Computed properties of Zr4Al5B3 (P-6m2)

This crystal was modelled from ZrB2 (P6/mmm) by replacing 62.5% of the B by Al in an ordered pattern.

We optimised the atoms and lattice with plane-wave r2SCAN in our DFT code, keeping the symmetry. For comparison we relaxed it with the hybrid HSE06 (our DFT code) and PBEsol (our DFT code).

Computing times, on virtual CPUs of a shared AMD EPYC server
Method | k-points | One run
r2SCAN (our DFT code) | 9×6×6 | 53 s on 1 CPU
PBEsol (our DFT code) | 9×6×6 | 29 s on 1 CPU
r2SCAN+D3(BJ)-ATM (our DFT code) | 9×6×6 | 37 s on 1 CPU
TM (VASP) | 9×6×6 | not given
HSE06 (our DFT code) | 9×6×6 | 42 s on 8 CPUs
HSE12s (our DFT code) | 9×6×6 | 45 s on 8 CPUs
One run is the wall time to compute the 12-atom cell from scratch, at fixed geometry with those k-points, plus any analysis of its bands, orbitals and charges, which differs between methods.

HSE06 tends to make a metal's bands too wide and its moments too large, so a GGA is often nearer to measurement. The density of states is a broadened average over interpolated bands, and can be 20% or more from the value at the Fermi level itself.

Property | Method and value
Formation energy (eV/atom) | r2SCAN gives −0.438, HSE06 gives −0.446, PBEsol gives −0.394
Volume per atom (Å³) | r2SCAN gives 15.21, HSE06 gives 15.08, PBEsol gives 14.92
Bulk modulus (GPa) | PBEsol gives 140
Density of states within 0.4 eV of E_F (states/eV per atom) | r2SCAN gives 0.16, HSE06 gives 0.12, PBEsol gives 0.18
Shear modulus (GPa) | PBEsol gives 88
Debye temperature from elasticity (K) | PBEsol gives 566

It has no band gap in r2SCAN, and the states at the Fermi level are mainly Zr d. It has none in HSE06 or HSE12s either.

At 0 K, r2SCAN finds no imaginary vibration at the zone centre, though the machine-learned potential PET-OMAD-S finds it unstable, with imaginary vibration in a supercell of 24 atoms (down to 89i cm⁻¹).

The crystal is hexagonal (P-6m2). Its primitive cell in POSCAR format:
Zr4Al5B3
1.0
0 0 3.6589
7.5907 0 0
-3.7954 6.5738 0
Al B Zr
5 3 4
Direct
0.5 0.1544 0.3088
0.5 0.1544 0.8456
0.5 0.6667 0.3333
0.5 0.6912 0.8456
0.5 0.3333 0.6667
0.5 0.3381 0.1691
0.5 0.8309 0.1691
0.5 0.8309 0.6619
0 0 0
0 0.9879 0.494
0 0.506 0.0121
0 0.506 0.494